Crystal record: CuAg2BN2 (I4/mmm)

This crystal was built from LiAg2BN2 (I4/mmm; itself made from KNa2BN2 by substitution) by replacing Li by Cu.

VASP relaxed the cell in PBEsol, with PBE PAW potentials (B, N, Cu, Ag), a 520 eV cutoff, Gaussian smearing of 0.1 eV.

Computing times, on virtual CPUs of a shared server
Method | k-points | One run
PBEsol (VASP) | 9×9×9 | 89 s on 1 CPU
rSCAN (VASP) | 9×9×9 | 3 min on 2 CPUs
One run is the wall time to compute the 6-atom cell from scratch, at fixed geometry with those k-points, plus any analysis of its bands, orbitals and charges, which differs between methods.

A machine-learned potential finds that this structure, once disturbed, distorts and gains at least 383 meV per atom. The density of states is a broadened average over interpolated bands, and can be 20% or more from the value at the Fermi level itself.

The crystal is tetragonal (I4/mmm). Its primitive cell in POSCAR format:
CuAg2BN2
1.0
0 -4.0053 0
-4.0053 0 0
2.0027 -2.0027 -4.935
Cu B N Ag
1 1 2 2
Direct
0.5 0.5 0
0 0 0
0.8632 0.1368 0.2735
0.1368 0.8632 0.7265
0.25 0.25 0.5
0.75 0.75 0.5

Method | Formation energy (eV/atom) | Volume per atom (Å³) | Density of states at E_F (states/eV per atom)
PBEsol | 0.650 | 13.20 | 0.41

It has no band gap in PBEsol, and the states at the Fermi level are mainly N p and Ag d. The machine-learned potential PET-OMat-S has no result, as its cell changes shape by over a third as it relaxes.

In PBEsol it is unstable against its elements.